Relaxed structures: PtNiSi2

In PtNiSi2, every Ni atom was replaced by Ti, Co or Pd. Each began in the structure of PtNiSi2, and the atoms and the lattice relaxed within its symmetry.

PtNiSi2 (Pmn21), relaxed in AM05 (SIESTA):
{"group": "Pmn2_1", "cell": {"a": 3.471, "b": 5.347, "c": 5.775}, "sites": [["Ni", "2a", 0, 0.7553, 0.8081], ["Pt", "2a", 0, 0.2601, 0.6834], ["Si", "2a", 0, 0.4176, 0.0878], ["Si", "2a", 0, 0.9246, 0.4207]]}

PtTiSi2 (Pmn21), relaxed in PBEsol (GPAW):
{"group": "Pmn2_1", "cell": {"a": 3.545, "b": 5.467, "c": 6.242}, "sites": [["Pt", "2a", 0, 0.2614, 0.6806], ["Si", "2a", 0, 0.4121, 0.0722], ["Si", "2a", 0, 0.8908, 0.4279], ["Ti", "2a", 0, 0.7748, 0.8194]]}

PtTiSi2 (Pmn21), relaxed in AM05 (SIESTA):
{"group": "Pmn2_1", "cell": {"a": 3.539, "b": 5.454, "c": 6.241}, "sites": [["Pt", "2a", 0, 0.262, 0.6792], ["Si", "2a", 0, 0.4101, 0.0722], ["Si", "2a", 0, 0.8883, 0.428], ["Ti", "2a", 0, 0.7757, 0.8206]]}

PtCoSi2 (Pmn21), relaxed in PBEsol (GPAW):
{"group": "Pmn2_1", "cell": {"a": 3.425, "b": 5.256, "c": 5.888}, "sites": [["Co", "2a", 0, 0.7555, 0.7992], ["Pt", "2a", 0, 0.26, 0.6925], ["Si", "2a", 0, 0.4186, 0.085], ["Si", "2a", 0, 0.9345, 0.4233]]}

PtCoSi2 (Pmn21), relaxed in AM05 (SIESTA):
{"group": "Pmn2_1", "cell": {"a": 3.404, "b": 5.257, "c": 5.875}, "sites": [["Co", "2a", 0, 0.7568, 0.8002], ["Pt", "2a", 0, 0.2616, 0.6908], ["Si", "2a", 0, 0.4154, 0.0848], ["Si", "2a", 0, 0.9323, 0.4242]]}

PtPdSi2 (Pmn21), relaxed in PBEsol (GPAW):
{"group": "Pmn2_1", "cell": {"a": 3.539, "b": 5.563, "c": 6.008}, "sites": [["Pd", "2a", 0, 0.7528, 0.8089], ["Pt", "2a", 0, 0.2517, 0.6909], ["Si", "2a", 0, 0.4308, 0.0799], ["Si", "2a", 0, 0.9255, 0.4203]]}

PtPdSi2 (Pmn21), relaxed in AM05 (SIESTA):
{"group": "Pmn2_1", "cell": {"a": 3.513, "b": 5.546, "c": 6.012}, "sites": [["Pd", "2a", 0, 0.7547, 0.8105], ["Pt", "2a", 0, 0.2536, 0.6892], ["Si", "2a", 0, 0.428, 0.0787], ["Si", "2a", 0, 0.9229, 0.4215]]}

PtPdSi2 (Pmn21), held on the lattice of PtNiSi2, relaxed in PBEsol (GPAW):
{"group": "Pmn2_1", "cell": {"a": 3.486, "b": 5.356, "c": 5.787}, "sites": [["Pd", "2a", 0, 0.7589, 0.8129], ["Pt", "2a", 0, 0.2585, 0.6866], ["Si", "2a", 0, 0.423, 0.0829], ["Si", "2a", 0, 0.9204, 0.4177]]}

PtPdSi2 (Pmn21), held on the lattice of PtNiSi2, relaxed in PBE (VASP):
{"group": "Pmn2_1", "cell": {"a": 3.508, "b": 5.408, "c": 5.854}, "sites": [["Pd", "2a", 0, 0.7575, 0.8117], ["Pt", "2a", 0, 0.2569, 0.6879], ["Si", "2a", 0, 0.4242, 0.0815], ["Si", "2a", 0, 0.9206, 0.4188]]}

PtPdSi2 (Pmn21), held on the lattice of PtNiSi2, relaxed in AM05 (SIESTA):
{"group": "Pmn2_1", "cell": {"a": 3.471, "b": 5.346, "c": 5.774}, "sites": [["Pd", "2a", 0, 0.7605, 0.8143], ["Pt", "2a", 0, 0.2601, 0.6852], ["Si", "2a", 0, 0.4204, 0.0825], ["Si", "2a", 0, 0.9181, 0.418]]}
